Relaxed structures: Ba3AuAg3

Films of Ba3AuAg3 were cut with (001) or (100) faces. Each has the bulk's composition, and bare surfaces. Indices refer to the conventional cell of the ordered crystal (C2/m). The in-plane lattice was held at the bulk's, and all atoms relaxed.

Ba3AuAg3 (C2/m), relaxed in PBEsol:
{"group": "C2/m", "cell": {"a": 11.959, "b": 4.657, "c": 16.915, "beta": 110.44}, "sites": [["Ag", "4i", 0.0282, 0.5, 0.4232], ["Ag", "4i", 0.0588, 0, 0.9441], ["Ag", "4i", 0.1786, 0.5, 0.7312], ["Au", "4i", 0.1089, 0.5, 0.8741], ["Ba", "4i", 0.0273, 0, 0.2675], ["Ba", "4i", 0.1741, 0.5, 0.0967], ["Ba", "4i", 0.1769, 0, 0.5774]]}

The (001) surface of Ba3AuAg3 (C2/m), 15.9 Å film, relaxed in r2SCAN:
14
Lattice="6.5314 0.0034 0 -1.7181 4.4115 0 0 0 26.4174" pbc="T T F"
Ba 3.456 3.886 6.327
Ag 1.97 0.767 6.623
Ag 3.612 1.407 8.835
Ba 0.366 2.683 8.928
Au 2.018 0.786 11.206
Ba 3.437 3.879 11.649
Ag 0.18 2.61 12.306
Ag 4.77 1.858 14.111
Ba 1.513 0.589 14.769
Au 2.932 3.682 15.211
Ba 4.584 1.785 17.489
Ag 1.338 3.061 17.582
Ag 2.98 3.701 19.795
Ba 1.494 0.582 20.09

The (001) surface of Ba3AuAg3 (C2/m), 15.9 Å film, relaxed in PBEsol:
14
Lattice="6.4167 0.0001 0 -1.6901 4.3397 0 0 0 26.4174" pbc="T T F"
Ba 3.413 3.828 6.479
Ag 1.935 0.754 6.737
Ag 3.569 1.39 8.919
Ba 0.376 2.646 9.017
Au 2.03 0.791 11.258
Ba 3.418 3.83 11.65
Ag 0.22 2.585 12.357
Ag 4.641 1.807 14.06
Ba 1.443 0.562 14.767
Au 2.831 3.602 15.159
Ba 4.485 1.747 17.401
Ag 1.292 3.002 17.498
Ag 2.926 3.638 19.68
Ba 1.448 0.564 19.939

The (100) surface of Ba3AuAg3 (C2/m), 11.2 Å film, relaxed in r2SCAN:
28
Lattice="17.2407 0 0 0 4.7343 0 0 0 22.6043" pbc="T T F"
Ba 11.426 2.367 6.383
Ba 2.768 0 6.649
Ag 14.038 0 6.621
Au 16.716 0 7.544
Ba 6.745 2.367 7.863
Ag 0.85 2.367 7.997
Ag 9.406 0 8.097
Ag 12.194 0 8.783
Ag 3.422 2.367 8.95
Ba 14.879 2.367 8.873
Au 4.819 0 9.387
Ag 7.518 0 10.295
Ba 10.159 2.367 10.423
Ba 1.238 0 10.607
Ba 5.147 2.367 11.997
Ba 13.467 0 12.182
Ag 16.108 2.367 12.31
Au 1.566 2.367 13.218
Ag 2.963 0 13.654
Ba 8.746 0 13.731
Ag 11.431 2.367 13.821
Ag 14.22 2.367 14.507
Ag 5.535 0 14.607
Ba 16.881 0 14.742
Au 6.909 2.367 15.06
Ba 3.617 2.367 15.955
Ag 9.588 2.367 15.983
Ba 12.199 0 16.221

The (100) surface of Ba3AuAg3 (C2/m), 11.2 Å film, relaxed in PBEsol:
28
Lattice="16.9147 0 0 0 4.6572 0 0 0 22.6043" pbc="T T F"
Ba 11.184 2.329 6.476
Ba 2.723 0 6.741
Ag 13.735 0 6.685
Au 16.371 0 7.554
Ba 6.612 2.329 7.943
Ag 0.814 2.329 8.033
Ag 9.204 0 8.149
Ag 11.943 0 8.835
Ba 14.569 2.329 8.914
Ag 3.343 2.329 9.014
Au 4.731 0 9.448
Ag 7.382 0 10.341
Ba 9.965 2.329 10.447
Ba 1.198 0 10.595
Ba 5.066 2.329 12.009
Ba 13.214 0 12.157
Ag 15.797 2.329 12.264
Au 1.533 2.329 13.156
Ag 2.921 0 13.591
Ba 8.609 0 13.69
Ag 11.235 2.329 13.769
Ag 13.975 2.329 14.456
Ag 5.451 0 14.571
Ba 16.567 0 14.661
Au 6.808 2.329 15.05
Ba 3.541 2.329 15.864
Ag 9.444 2.329 15.919
Ba 11.995 0 16.128
